Relaxed structures: I2Br

In I2Br, a fraction x of the Br atoms was replaced by Cl. Every composition used one cell of 12 atoms with 4 of these sites, and the atoms and the lattice relaxed.

I2Br (C2), relaxed in rVV10 (our DFT code):
{"group": "C2", "cell": {"a": 6.898, "b": 5.376, "c": 13.039, "beta": 101.94}, "sites": [["Br", "4c", 0.1873, 0.3338, 0.3318], ["I", "2a", 0, 0.0565, 0], ["I", "2b", 0, 0.3675, 0.5], ["I", "4c", 0.0797, 0.6953, 0.1737]]}

I2Br (C2), relaxed in HSE06+D3(BJ) (our DFT code):
{"group": "C2", "cell": {"a": 6.875, "b": 5.424, "c": 12.604, "beta": 102.55}, "sites": [["Br", "4c", 0.1723, 0.3394, 0.3287], ["I", "2a", 0, 0.0436, 0], ["I", "2b", 0, 0.3689, 0.5], ["I", "4c", 0.0766, 0.6954, 0.173]]}

I2Br (C2), relaxed in LDA (SIESTA):
{"group": "C2", "cell": {"a": 6.603, "b": 5.235, "c": 12.697, "beta": 102.13}, "sites": [["Br", "4c", 0.1975, 0.3285, 0.3319], ["I", "2a", 0, 0.0697, 0], ["I", "2b", 0, 0.3631, 0.5], ["I", "4c", 0.0837, 0.6962, 0.1742]]}

I8Br3Cl (P1), relaxed in r2SCAN+D3(BJ) (our DFT code):
12
Lattice="5.5294 -0.021 0.0128 0.0217 -1.4509 6.897 -2.7239 -11.9058 -3.3275" pbc="T T T"
Br -0.857 -8.007 -2.168
Br 1.884 -3.976 -1.092
I 3.851 -2.108 -0.477
I 2.092 -6.383 0.083
I 0.239 -12.586 0.174
I -1.635 -10.502 0.634
Cl 1.998 -8.728 1.193
Br -0.861 -4.64 2.263
I 1.062 -2.804 2.955
I -0.684 -7.064 3.483
I -2.479 -13.346 3.566
I 1.127 -11.268 4.084

I8Br3Cl (P1), relaxed in HSE06+D3(BJ) (our DFT code):
12
Lattice="5.3903 -0.0228 0.0201 0.0315 -1.4298 6.7475 -2.6556 -11.7778 -3.2678" pbc="T T T"
Br -0.845 -7.928 -2.135
Br 1.817 -3.924 -1.067
I 3.758 -2.077 -0.465
I 2.017 -6.314 0.086
I 0.277 -12.452 0.158
I -1.574 -10.401 0.611
Cl 1.938 -8.639 1.164
Br 4.531 -4.594 2.241
I 1.042 -2.763 2.891
I -0.677 -6.985 3.403
I -2.369 -13.202 3.477
I 1.124 -11.153 3.984

I8BrCl3 (P1), relaxed in r2SCAN+D3(BJ) (our DFT code) (doubtful: it relaxed to a cell whose proportions differ from the given one's by over 8%):
12
Lattice="5.4547 -0.024 0.016 0.0262 -1.4396 6.9315 -2.6808 -11.6717 -3.3195" pbc="T T T"
Cl -0.798 -7.852 -2.211
Cl 1.905 -3.904 -1.038
I 3.791 -2.103 -0.467
I 2.049 -6.229 0.05
I 0.297 -12.346 0.206
I -1.592 -10.276 0.637
Cl 1.932 -8.524 1.163
Br 4.567 -4.629 2.343
I 1.058 -2.783 2.998
I -2.451 -13.097 3.613
I -0.685 -6.976 3.554
I 1.112 -11.032 4.127

I8BrCl3 (P1), relaxed in HSE06+D3(BJ) (our DFT code):
12
Lattice="5.3226 -0.0259 0.0227 0.0354 -1.4143 6.7868 -2.6156 -11.573 -3.2751" pbc="T T T"
Cl -0.786 -7.796 -2.196
Cl 1.839 -3.857 -1.014
I 3.7 -2.075 -0.457
I 1.98 -6.174 0.043
I 0.325 -12.24 0.178
I -1.535 -10.197 0.601
Cl 1.882 -8.452 1.124
Br 4.444 -4.571 2.307
I 1.038 -2.745 2.937
I -2.349 -12.98 3.514
I -0.674 -6.906 3.471
I 1.108 -10.939 4.018

I2Cl (C2), relaxed in rVV10 (our DFT code):
{"group": "C2", "cell": {"a": 6.97, "b": 5.164, "c": 12.666, "beta": 101.65}, "sites": [["Cl", "4c", 0.1698, 0.3341, 0.3351], ["I", "2a", 0, 0.063, 0], ["I", "2b", 0, 0.361, 0.5], ["I", "4c", 0.0743, 0.695, 0.1778]]}

I2Cl (C2), relaxed in r2SCAN+D3(BJ) (our DFT code) (doubtful: it relaxed to a cell whose proportions differ from the given one's by over 8%):
{"group": "C2", "cell": {"a": 7.089, "b": 5.414, "c": 12.283, "beta": 102.43}, "sites": [["Cl", "4c", 0.1581, 0.3427, 0.3315], ["I", "2a", 0, 0.0426, 0], ["I", "2b", 0, 0.3663, 0.5], ["I", "4c", 0.0729, 0.694, 0.1782]]}

I2Cl (C2), relaxed in HSE06+D3(BJ) (our DFT code):
{"group": "C2", "cell": {"a": 6.942, "b": 5.292, "c": 12.181, "beta": 102.34}, "sites": [["Cl", "4c", 0.1565, 0.3407, 0.3303], ["I", "2a", 0, 0.0473, 0], ["I", "2b", 0, 0.3634, 0.5], ["I", "4c", 0.0724, 0.695, 0.1772]]}

I2Cl (C2), relaxed in LDA (SIESTA):
{"group": "C2", "cell": {"a": 6.708, "b": 4.942, "c": 12.479, "beta": 101.22}, "sites": [["Cl", "4c", 0.1771, 0.3284, 0.3354], ["I", "2a", 0, 0.0792, 0], ["I", "2b", 0, 0.3572, 0.5], ["I", "4c", 0.0749, 0.6945, 0.1775]]}
